Computed properties of HgTeSeS (C2/m)

HgTeSeS was built from HgTeSe2 (C2/m) by replacing 50% of the Se by S in an ordered pattern.

Structure relaxed by HSE06+D3 in the program VASP. Relaxed separately: r2SCAN+D3(BJ) (our DFT code) and the machine-learned potential MACE-MPA-0+D3(BJ).

Computing times, on virtual CPUs of a shared AMD EPYC server
Method | k-points | One run
HSE06+D3 (VASP) | 3×3×2 | not given
r2SCAN+D3(BJ) (our DFT code) | 6×6×3 | 81 s on 1 CPU
r2SCAN+D4 (VASP) | 6×6×3 | not given
RS-DDH (our DFT code) | 3×3×2 | 49 s on 1 CPU
MACE-MPA-0+D3(BJ) | n/a | under 1 s on 1 CPU
One run is the wall time to compute the 8-atom cell from scratch, at fixed geometry with those k-points, plus any analysis of its bands, orbitals and charges, which differs between methods. One run of RS-DDH (our DFT code) leaves out the run for its permittivity. Semilocal runs correct the energies, forces and stresses of HSE06+D3 (VASP) for a coarse k-mesh, and a single run's time leaves them out.

Spin-orbit coupling is left out of the properties listed below, though the crystal holds Hg and Te. The formation energy's elemental references include the S8 molecule. HSE06+D3 (VASP): In tests on layered crystals, this functional mostly had a layer's own lattice within 1%, but put the layers 2 to 3% too far apart. The HSE06+D3 k-mesh is coarse, which can put its gap about 0.1 eV off.

Band gap (eV): HSE06+D3 gives 1.13, r2SCAN+D3(BJ) gives 0.64
Formation energy (eV/atom): r2SCAN+D3(BJ) gives −0.131, MACE-MPA-0+D3(BJ) gives −0.093
Volume per atom (Å³): HSE06+D3 gives 26.66, r2SCAN+D3(BJ) gives 26.21, MACE-MPA-0+D3(BJ) gives 26.06
Bulk modulus (GPa): MACE-MPA-0+D3(BJ) gives 37

In HSE06+D3 the gap is indirect. Local-orbital LDA in the program CP2K disagrees on the band gap, giving 0.18 eV. rVV10 in our DFT code disagrees on the band gap, giving 0.23 eV. Local-orbital vdW-DF-cx in the program SIESTA has no result, as it relaxes the crystal to another structure.

At 0 K, HSE06+D3 finds it unstable, with imaginary vibration at the zone centre (down to 67i cm⁻¹), though local-orbital LDA in the program CP2K finds no imaginary vibration at the zone centre.

{"space_group": "C2/m (No. 12)", "abc_angstrom": [14.203, 3.884, 7.941], "angles": [90, 103.14, 90], "sites": [["S", "4i", 0.3858, 0, 0.2285], ["Se", "4i", 0.1233, 0, 0.2812], ["Te", "4i", 0.2422, 0, 0.7504], ["Hg", "2a", 0, 0, 0], ["Hg", "2d", 0, 0.5, 0.5]]}